Relaxed structures: Ag4WO5

Biaxial strain was applied to Ag4WO5 in the (001) plane. Positive strain is tensile. Indices refer to the conventional cell of the ordered crystal (I4/m). The atoms and the rest of the lattice relaxed, so that the only stress is the imposed one.

Ag4WO5 (I4/m), relaxed in GAM (VASP):
{"group": "I4/m", "cell": {"a": 8.993, "c": 3.846}, "sites": [["Ag", "8h", 0.1249, 0.66, 0.5], ["O", "2b", 0, 0, 0.5], ["O", "8h", 0.0409, 0.7881, 0], ["W", "2a", 0, 0, 0]]}

Ag4WO5 (I4/m), -2% biaxial strain in the (001) plane, relaxed in r2SCAN (VASP):
{"group": "I4/m", "cell": {"a": 8.336, "c": 3.856}, "sites": [["Ag", "8h", 0.1121, 0.6419, 0.5], ["O", "2b", 0, 0, 0.5], ["O", "8h", 0.0902, 0.7877, 0], ["W", "2a", 0, 0, 0]]}

Ag4WO5 (I4/m), -2% biaxial strain in the (001) plane, relaxed in PBEsol (Quantum ESPRESSO):
{"group": "I4/m", "cell": {"a": 8.222, "c": 3.826}, "sites": [["Ag", "8h", 0.1037, 0.6433, 0.5], ["O", "2b", 0, 0, 0.5], ["O", "8h", 0.1053, 0.7908, 0], ["W", "2a", 0, 0, 0]]}

Ag4WO5 (I4/m), -2% biaxial strain in the (001) plane, relaxed in GAM (VASP):
{"group": "I4/m", "cell": {"a": 8.814, "c": 3.873}, "sites": [["Ag", "8h", 0.1228, 0.6517, 0.5], ["O", "2b", 0, 0, 0.5], ["O", "8h", 0.059, 0.7886, 0], ["W", "2a", 0, 0, 0]]}

Ag4WO5 (I4/m), -1% biaxial strain in the (001) plane, relaxed in r2SCAN (VASP):
{"group": "I4/m", "cell": {"a": 8.421, "c": 3.837}, "sites": [["Ag", "8h", 0.1147, 0.6412, 0.5], ["O", "2b", 0, 0, 0.5], ["O", "8h", 0.0853, 0.7877, 0], ["W", "2a", 0, 0, 0]]}

Ag4WO5 (I4/m), -1% biaxial strain in the (001) plane, relaxed in PBEsol (Quantum ESPRESSO):
{"group": "I4/m", "cell": {"a": 8.306, "c": 3.806}, "sites": [["Ag", "8h", 0.1062, 0.642, 0.5], ["O", "2b", 0, 0, 0.5], ["O", "8h", 0.1016, 0.7911, 0], ["W", "2a", 0, 0, 0]]}

Ag4WO5 (I4/m), -1% biaxial strain in the (001) plane, relaxed in GAM (VASP):
{"group": "I4/m", "cell": {"a": 8.904, "c": 3.861}, "sites": [["Ag", "8h", 0.1239, 0.6567, 0.5], ["O", "2b", 0, 0, 0.5], ["O", "8h", 0.0487, 0.788, 0], ["W", "2a", 0, 0, 0]]}

Ag4WO5 (I4/m), +1% biaxial strain in the (001) plane, relaxed in r2SCAN (VASP):
{"group": "I4/m", "cell": {"a": 8.591, "c": 3.804}, "sites": [["Ag", "8h", 0.1181, 0.6418, 0.5], ["O", "2b", 0, 0, 0.5], ["O", "8h", 0.0732, 0.7872, 0], ["W", "2a", 0, 0, 0]]}

Ag4WO5 (I4/m), +1% biaxial strain in the (001) plane, relaxed in PBEsol (Quantum ESPRESSO):
{"group": "I4/m", "cell": {"a": 8.474, "c": 3.78}, "sites": [["Ag", "8h", 0.1116, 0.6393, 0.5], ["O", "2b", 0, 0, 0.5], ["O", "8h", 0.0879, 0.7892, 0], ["W", "2a", 0, 0, 0]]}

Ag4WO5 (I4/m), +1% biaxial strain in the (001) plane, relaxed in GAM (VASP):
{"group": "I4/m", "cell": {"a": 9.084, "c": 3.832}, "sites": [["Ag", "8h", 0.1256, 0.664, 0.5], ["O", "2b", 0, 0, 0.5], ["O", "8h", 0.0333, 0.7886, 0], ["W", "2a", 0, 0, 0]]}

Ag4WO5 (I4/m), +2% biaxial strain in the (001) plane, relaxed in r2SCAN (VASP):
{"group": "I4/m", "cell": {"a": 8.676, "c": 3.791}, "sites": [["Ag", "8h", 0.1187, 0.6433, 0.5], ["O", "2b", 0, 0, 0.5], ["O", "8h", 0.0653, 0.7867, 0], ["W", "2a", 0, 0, 0]]}

Ag4WO5 (I4/m), +2% biaxial strain in the (001) plane, relaxed in PBEsol (Quantum ESPRESSO):
{"group": "I4/m", "cell": {"a": 8.558, "c": 3.772}, "sites": [["Ag", "8h", 0.1131, 0.6391, 0.5], ["O", "2b", 0, 0, 0.5], ["O", "8h", 0.0775, 0.7873, 0], ["W", "2a", 0, 0, 0]]}

Ag4WO5 (I4/m), +2% biaxial strain in the (001) plane, relaxed in GAM (VASP):
{"group": "I4/m", "cell": {"a": 9.174, "c": 3.818}, "sites": [["Ag", "8h", 0.1267, 0.668, 0.5], ["O", "2b", 0, 0, 0.5], ["O", "8h", 0.0263, 0.7892, 0], ["W", "2a", 0, 0, 0]]}

Ag4WO5 (I4/m), +2% biaxial strain in the (001) plane, other dimensions held, relaxed in r2SCAN (VASP):
{"group": "I4/m", "cell": {"a": 8.676, "c": 3.819}, "sites": [["Ag", "8h", 0.1174, 0.6449, 0.5], ["O", "2b", 0, 0, 0.5], ["O", "8h", 0.0616, 0.7856, 0], ["W", "2a", 0, 0, 0]]}

Ag4WO5 (I4/m), +2% biaxial strain in the (001) plane, other dimensions held, relaxed in PBEsol (Quantum ESPRESSO):
{"group": "I4/m", "cell": {"a": 8.558, "c": 3.791}, "sites": [["Ag", "8h", 0.1125, 0.6396, 0.5], ["O", "2b", 0, 0, 0.5], ["O", "8h", 0.0757, 0.7867, 0], ["W", "2a", 0, 0, 0]]}

Ag4WO5 (I4/m), +2% biaxial strain in the (001) plane, other dimensions held, relaxed in GAM (VASP):
{"group": "I4/m", "cell": {"a": 9.174, "c": 3.846}, "sites": [["Ag", "8h", 0.1271, 0.6691, 0.5], ["O", "2b", 0, 0, 0.5], ["O", "8h", 0.0268, 0.7892, 0], ["W", "2a", 0, 0, 0]]}
